Relaxed structures: TiPt3

The outermost plane of Pt on both faces of a (111) film of TiPt3 was replaced by Ni, Pd or Ir. The film has 16 atoms in its cell. They relaxed, at the in-plane lattice that an earlier step gave it.

A (111) film of TiPt3, about 9 Å thick, relaxed in PBEsol:
16
Lattice="5.5147 0 0 -2.7574 4.7759 0 0 0 19.7518" pbc="T T F"
Pt 0 1.625 6.499
Pt -1.35 3.963 6.499
Pt 1.35 3.963 6.499
Ti 2.757 1.592 6.628
Ti 0 3.184 8.564
Pt 1.375 0.794 8.76
Pt 4.139 0.794 8.76
Pt 2.757 3.188 8.76
Pt -1.375 2.39 10.992
Pt 1.375 2.39 10.992
Pt 0 4.772 10.992
Ti 0 0 11.188
Ti 2.757 1.592 13.124
Pt 0 1.559 13.253
Pt -1.408 3.997 13.253
Pt 1.408 3.997 13.253

A (111) film of TiPt3, about 9 Å thick, with Ni for the outermost Pt, relaxed in PBEsol:
16
Lattice="5.5147 0 0 -2.7574 4.7759 0 0 0 19.7544" pbc="T T F"
Ti 2.757 1.592 6.707
Ni 0 1.747 6.737
Ni -1.244 3.902 6.737
Ni 1.244 3.902 6.737
Ti 0 3.184 8.638
Pt 1.373 0.793 8.715
Pt 4.142 0.793 8.715
Pt 2.757 3.19 8.715
Pt -1.373 2.391 11.039
Pt 1.373 2.391 11.039
Pt 0 4.769 11.039
Ti 0 0 11.117
Ni 0 1.437 13.017
Ti 2.757 1.592 13.047
Ni -1.513 4.058 13.017
Ni 1.513 4.058 13.017

A (111) film of TiPt3, about 9 Å thick, with Pd for the outermost Pt, relaxed in PBEsol:
16
Lattice="5.5147 0 0 -2.7574 4.7759 0 0 0 19.7544" pbc="T T F"
Pd 0 1.622 6.502
Pd -1.353 3.965 6.502
Pd 1.353 3.965 6.502
Ti 2.757 1.592 6.684
Ti 0 3.184 8.579
Pt 1.374 0.793 8.746
Pt 4.141 0.793 8.746
Pt 2.757 3.189 8.746
Pt -1.374 2.391 11.008
Pt 1.374 2.391 11.008
Pt 0 4.77 11.008
Ti 0 0 11.175
Ti 2.757 1.592 13.07
Pd 0 1.562 13.252
Pd -1.405 3.995 13.252
Pd 1.405 3.995 13.252

A (111) film of TiPt3, about 9 Å thick, with Ir for the outermost Pt, relaxed in PBEsol:
16
Lattice="5.5147 0 0 -2.7574 4.7759 0 0 0 19.7544" pbc="T T F"
Ir 0 1.639 6.601
Ti 2.757 1.592 6.576
Ir -1.338 3.956 6.601
Ir 1.338 3.956 6.601
Ti 0 3.184 8.608
Pt 1.382 0.798 8.762
Pt 4.133 0.798 8.762
Pt 2.757 3.18 8.762
Pt 2.757 0.004 10.993
Pt 1.382 2.386 10.993
Pt 4.133 2.386 10.993
Ti 0 0 11.147
Ir 0 1.545 13.153
Ti 2.757 1.592 13.178
Ir -1.419 4.003 13.153
Ir 1.419 4.003 13.153
